Relaxed structures: LiAlH4

The amount of Zn in LiAlH4 was varied, by putting it in place of one Al atom in cells of 60 and 24 atoms. In each cell the atoms and the lattice relaxed.

LiAlH4 (I41/a), relaxed in N12 (VASP):
{"group": "I4_1/a", "origin": 2, "cell": {"a": 4.479, "c": 9.977}, "sites": [["Al", "4b", 0, 0.25, 0.625], ["H", "16f", 0.175, 0.4949, 0.2907], ["Li", "4a", 0, 0.25, 0.125]]}

LiAlH4 (I41/a), relaxed in r2SCAN+rVV10 (our DFT code):
{"group": "I4_1/a", "origin": 2, "cell": {"a": 4.545, "c": 10.199}, "sites": [["Al", "4b", 0, 0.25, 0.625], ["H", "16f", 0.1744, 0.0036, 0.292], ["Li", "4a", 0, 0.25, 0.125]]}

LiAlH4 (I41/a), relaxed in PBEsol+D3(BJ) (SIESTA):
{"group": "I4_1/a", "origin": 2, "cell": {"a": 4.43, "c": 9.752}, "sites": [["Al", "4b", 0, 0.25, 0.625], ["H", "16f", 0.1858, 0.491, 0.2856], ["Li", "4a", 0, 0.25, 0.125]]}

Zn substituting for Al in LiAlH4 (I41/a), 10% Zn, relaxed in r2SCAN (our DFT code):
{"group": "I-4", "cell": {"a": 10.087, "c": 10.506}, "sites": [["Al", "2a", 0, 0, 0], ["Al", "8g", 0.0966, 0.6973, 0.506], ["Al", "8g", 0.1004, 0.2005, 0.2515], ["H", "8g", 0.0225, 0.868, 0.3281], ["H", "8g", 0.026, 0.3615, 0.4211], ["H", "8g", 0.0354, 0.8253, 0.5819], ["H", "8g", 0.0355, 0.3243, 0.174], ["H", "8g", 0.0533, 0.3678, 0.6742], ["H", "8g", 0.0664, 0.8782, 0.0803], ["H", "8g", 0.0695, 0.3337, 0.9264], ["H", "8g", 0.0806, 0.8355, 0.8334], ["H", "8g", 0.2179, 0.7635, 0.4227], ["H", "8g", 0.2272, 0.2598, 0.3311], ["Li", "2b", 0, 0, 0.5], ["Li", "2c", 0, 0.5, 0.25], ["Li", "8g", 0.0952, 0.1978, 0.757], ["Li", "8g", 0.1058, 0.7024, 0.9987], ["Zn", "2d", 0, 0.5, 0.75]]}

Zn substituting for Al in LiAlH4 (I41/a), 10% Zn, relaxed in PBEsol (our DFT code):
{"group": "I-4", "cell": {"a": 9.967, "c": 10.107}, "sites": [["Al", "2a", 0, 0, 0], ["Al", "8g", 0.0972, 0.6967, 0.5098], ["Al", "8g", 0.0989, 0.1998, 0.2507], ["H", "8g", 0.026, 0.869, 0.3337], ["H", "8g", 0.0265, 0.3615, 0.4157], ["H", "8g", 0.0339, 0.3269, 0.1685], ["H", "8g", 0.0354, 0.8303, 0.5869], ["H", "8g", 0.0483, 0.3672, 0.6631], ["H", "8g", 0.0653, 0.8745, 0.0857], ["H", "8g", 0.0674, 0.3256, 0.9223], ["H", "8g", 0.0765, 0.8354, 0.8379], ["H", "8g", 0.2191, 0.7642, 0.417], ["H", "8g", 0.2298, 0.2578, 0.3357], ["Li", "2b", 0, 0, 0.5], ["Li", "2c", 0, 0.5, 0.25], ["Li", "8g", 0.0962, 0.1991, 0.7515], ["Li", "8g", 0.1062, 0.7015, 0.9998], ["Zn", "2d", 0, 0.5, 0.75]]}

Zn substituting for Al in LiAlH4 (I41/a), 10% Zn, relaxed in N12 (VASP):
{"group": "I-4", "cell": {"a": 9.903, "c": 10.167}, "sites": [["Al", "2a", 0, 0, 0], ["Al", "8g", 0.0966, 0.697, 0.5078], ["Al", "8g", 0.0997, 0.2001, 0.2506], ["H", "8g", 0.0237, 0.8692, 0.3303], ["H", "8g", 0.0255, 0.3623, 0.4182], ["H", "8g", 0.0334, 0.3249, 0.1715], ["H", "8g", 0.0357, 0.8283, 0.5834], ["H", "8g", 0.0515, 0.3665, 0.6659], ["H", "8g", 0.0659, 0.8766, 0.0828], ["H", "8g", 0.0694, 0.3282, 0.9249], ["H", "8g", 0.0786, 0.8344, 0.835], ["H", "8g", 0.2183, 0.7642, 0.42], ["H", "8g", 0.2277, 0.26, 0.3328], ["Li", "2b", 0, 0, 0.5], ["Li", "2c", 0, 0.5, 0.25], ["Li", "8g", 0.0963, 0.1978, 0.7529], ["Li", "8g", 0.1059, 0.7016, 0.9998], ["Zn", "2d", 0, 0.5, 0.75]]}

Zn substituting for Al in LiAlH4 (I41/a), 10% Zn, relaxed in r2SCAN+rVV10 (our DFT code):
{"group": "I-4", "cell": {"a": 10.04, "c": 10.392}, "sites": [["Al", "2a", 0, 0, 0], ["Al", "8g", 0.0965, 0.697, 0.5074], ["Al", "8g", 0.1002, 0.2004, 0.2514], ["H", "8g", 0.0232, 0.8684, 0.3292], ["H", "8g", 0.0263, 0.3615, 0.4203], ["H", "8g", 0.0349, 0.325, 0.1733], ["H", "8g", 0.0354, 0.8267, 0.583], ["H", "8g", 0.0519, 0.3672, 0.6715], ["H", "8g", 0.0662, 0.8772, 0.0812], ["H", "8g", 0.0687, 0.332, 0.9254], ["H", "8g", 0.0797, 0.8354, 0.8342], ["H", "8g", 0.2179, 0.7636, 0.4218], ["H", "8g", 0.2281, 0.2593, 0.3319], ["Li", "2b", 0, 0, 0.5], ["Li", "2c", 0, 0.5, 0.25], ["Li", "8g", 0.0956, 0.1977, 0.7551], ["Li", "8g", 0.1059, 0.7024, 0.9989], ["Zn", "2d", 0, 0.5, 0.75]]}

Zn substituting for Al in LiAlH4 (I41/a), 10% Zn, relaxed in HSE06 (VASP):
{"group": "I-4", "cell": {"a": 10.049, "c": 10.414}, "sites": [["Al", "2a", 0, 0, 0], ["Al", "8g", 0.0971, 0.698, 0.5034], ["Al", "8g", 0.1008, 0.2003, 0.2514], ["H", "8g", 0.0227, 0.8679, 0.3295], ["H", "8g", 0.0263, 0.3622, 0.4186], ["H", "8g", 0.0355, 0.8256, 0.5816], ["H", "8g", 0.0358, 0.3244, 0.1725], ["H", "8g", 0.057, 0.3669, 0.6719], ["H", "8g", 0.0661, 0.8772, 0.0812], ["H", "8g", 0.0705, 0.3336, 0.9262], ["H", "8g", 0.0792, 0.8353, 0.8339], ["H", "8g", 0.2192, 0.7647, 0.4197], ["H", "8g", 0.2275, 0.2601, 0.3324], ["Li", "2b", 0, 0, 0.5], ["Li", "2c", 0, 0.5, 0.25], ["Li", "8g", 0.0963, 0.1974, 0.756], ["Li", "8g", 0.1051, 0.7016, 0.9974], ["Zn", "2d", 0, 0.5, 0.75]]}

Zn substituting for Al in LiAlH4 (I41/a), 10% Zn, relaxed in PBEsol+D3(BJ) (SIESTA):
{"group": "I-4", "cell": {"a": 9.785, "c": 9.85}, "sites": [["Al", "2a", 0, 0, 0], ["Al", "8g", 0.0975, 0.6965, 0.5124], ["Al", "8g", 0.0975, 0.1999, 0.2507], ["H", "8g", 0.0288, 0.36, 0.4127], ["H", "8g", 0.0303, 0.8686, 0.337], ["H", "8g", 0.0338, 0.3306, 0.1651], ["H", "8g", 0.0355, 0.835, 0.5896], ["H", "8g", 0.0459, 0.365, 0.6586], ["H", "8g", 0.0635, 0.3226, 0.9196], ["H", "8g", 0.0655, 0.8712, 0.0887], ["H", "8g", 0.0731, 0.8364, 0.8407], ["H", "8g", 0.2218, 0.7635, 0.4143], ["H", "8g", 0.2335, 0.2556, 0.3379], ["Li", "2b", 0, 0, 0.5], ["Li", "2c", 0, 0.5, 0.25], ["Li", "8g", 0.0961, 0.1999, 0.7508], ["Li", "8g", 0.1068, 0.7012, 0.0008], ["Zn", "2d", 0, 0.5, 0.75]]}

Zn substituting for Al in LiAlH4 (I41/a), 25% Zn, relaxed in r2SCAN (our DFT code) (doubtful):
24
Lattice="-3.2354 -5.3134 -0.1443 -3.2354 5.3134 -0.1443 -0.4065 0 -6.1241" pbc="T T T"
H -3.041 -2.045 -5.725
H -2.919 0.444 -5.653
Li -4.4 -3.574 -5.539
Zn -4.4 1.249 -5.539
H -5.881 0.444 -5.425
H -2.523 3.268 -5.209
H -4.519 2.128 -4.185
Al -5.836 -0.996 -4.083
Li -2.709 -1.804 -3.917
H -4.25 -0.55 -3.922
H -4.097 -3.293 -3.745
H -0.976 -0.428 -3.727
H -2.821 3.274 -2.673
H -5.829 0.454 -2.644
Li -4.197 1.673 -2.477
H -2.564 0.454 -2.31
Al -0.961 0.972 -2.333
H -2.337 -2.04 -2.137
H -4.296 -3.293 -1.209
H -4.144 -0.55 -1.032
Al -2.557 -0.996 -0.871
H -0.947 -0.428 -0.938
Li -2.449 3.51 -0.892
H -3.875 2.128 -0.769

Zn substituting for Al in LiAlH4 (I41/a), 25% Zn, relaxed in PBEsol (our DFT code):
24
Lattice="-3.1673 -5.1889 -0.1113 -3.1673 5.1889 -0.1113 -0.3361 0 -6.1125" pbc="T T T"
H -2.95 -2.061 -5.664
H -2.784 0.42 -5.578
Li -4.253 -3.607 -5.488
Zn -4.253 1.262 -5.488
H -5.723 0.42 -5.397
H -2.389 3.128 -5.2
H -4.359 2.133 -4.12
Al -5.669 -1.033 -4.018
Li -2.576 -1.682 -3.904
H -4.099 -0.483 -3.828
H -0.941 -0.406 -3.763
H -3.976 -3.14 -3.73
H -2.731 3.125 -2.615
H -5.672 0.413 -2.538
Li -4.085 1.559 -2.431
H -2.498 0.413 -2.324
Al -0.918 1.025 -2.32
H -2.272 -2.064 -2.136
H -4.194 -3.14 -1.133
H -4.071 -0.483 -1.035
H -0.895 -0.406 -0.877
Al -2.501 -1.033 -0.845
Li -2.427 3.507 -0.848
H -3.812 2.133 -0.743

Zn substituting for Al in LiAlH4 (I41/a), 25% Zn, relaxed in N12 (VASP):
24
Lattice="-3.1838 -5.2157 -0.1527 -3.1838 5.2157 -0.1527 -0.4189 0 -6.0619" pbc="T T T"
H -3.034 -2.019 -5.682
H -2.861 0.411 -5.632
Li -4.346 -3.516 -5.495
Zn -4.346 1.237 -5.495
H -5.831 0.411 -5.358
H -2.474 3.197 -5.155
H -4.459 2.124 -4.147
Al -5.743 -0.976 -4.049
Li -2.679 -1.768 -3.893
H -4.164 -0.53 -3.882
H -4.036 -3.236 -3.725
H -0.999 -0.442 -3.646
H -5.71 0.45 -2.65
H -2.776 3.207 -2.64
Li -4.137 1.678 -2.464
H -2.563 0.45 -2.278
Al -0.953 0.943 -2.311
H -2.314 -2.008 -2.136
H -4.237 -3.236 -1.204
H -4.109 -0.53 -1.047
H -0.907 -0.442 -0.977
Al -2.53 -0.976 -0.879
Li -2.411 3.448 -0.883
H -3.815 2.124 -0.781

Zn substituting for Al in LiAlH4 (I41/a), 25% Zn, relaxed in r2SCAN+rVV10 (our DFT code):
24
Lattice="-3.2034 -5.2672 -0.1184 -3.2034 5.2672 -0.1184 -0.3542 0 -6.1086" pbc="T T T"
H -2.966 -2.047 -5.681
H -2.831 0.439 -5.598
Li -4.314 -3.595 -5.493
Zn -4.314 1.248 -5.493
H -5.797 0.439 -5.388
H -2.459 3.22 -5.187
H -4.437 2.121 -4.134
Al -5.751 -1.008 -4.031
Li -2.639 -1.754 -3.892
H -4.172 -0.53 -3.867
H -4.034 -3.241 -3.714
H -0.949 -0.419 -3.739
H -5.75 0.443 -2.574
H -2.768 3.226 -2.641
Li -4.137 1.629 -2.439
H -2.524 0.443 -2.304
Al -0.934 0.992 -2.32
H -2.302 -2.041 -2.118
H -4.24 -3.241 -1.163
H -4.102 -0.53 -1.01
H -0.918 -0.419 -0.901
Li -2.431 3.513 -0.867
Al -2.524 -1.008 -0.846
H -3.837 2.121 -0.743

Zn substituting for Al in LiAlH4 (I41/a), 25% Zn, relaxed in HSE06 (our DFT code):
24
Lattice="-3.2402 -5.3091 -0.1602 -3.2402 5.3091 -0.1602 -0.4372 0 -6.1272" pbc="T T T"
H -3.084 -2.058 -5.735
H -2.931 0.42 -5.672
Li -4.433 -3.566 -5.562
Zn -4.433 1.25 -5.562
H -5.935 0.42 -5.451
H -2.542 3.251 -5.228
H -4.564 2.147 -4.201
Al -5.867 -0.999 -4.122
H -4.276 -0.538 -3.966
Li -2.742 -1.822 -3.928
H -4.121 -3.29 -3.773
H -1.003 -0.433 -3.716
H -5.845 0.454 -2.682
H -2.832 3.271 -2.684
Li -4.214 1.731 -2.498
H -2.584 0.454 -2.314
Al -0.974 0.971 -2.338
H -2.356 -2.039 -2.152
H -4.307 -3.29 -1.223
H -4.152 -0.538 -1.029
H -0.945 -0.433 -0.96
Al -2.562 -0.999 -0.874
Li -2.446 3.488 -0.908
H -3.864 2.147 -0.795

Zn substituting for Al in LiAlH4 (I41/a), 25% Zn, relaxed in PBEsol+D3(BJ) (SIESTA):
24
Lattice="-3.0939 -5.0446 -0.0674 -3.0939 5.0446 -0.0674 -0.2476 0 -6.0268" pbc="T T T"
H -2.791 -2.073 -5.514
Li -4.084 -3.624 -5.358
H -2.637 0.376 -5.402
Zn -4.084 1.28 -5.358
H -5.531 0.376 -5.314
H -2.284 2.971 -5.134
H -4.189 2.12 -3.977
Al -5.509 -1.052 -3.905
Li -2.452 -1.554 -3.818
H -0.901 -0.366 -3.786
H -3.855 -2.974 -3.673
H -3.962 -0.429 -3.696
H -2.622 2.978 -2.523
H -5.526 0.37 -2.389
H -2.394 0.37 -2.3
Al -0.866 1.092 -2.277
Li -3.96 1.415 -2.344
H -2.205 -2.066 -2.098
H -4.065 -2.974 -1.016
H -3.959 -0.429 -0.993
Al -2.412 -1.052 -0.784
H -0.831 -0.366 -0.768
Li -2.375 3.49 -0.803
H -3.732 2.12 -0.712
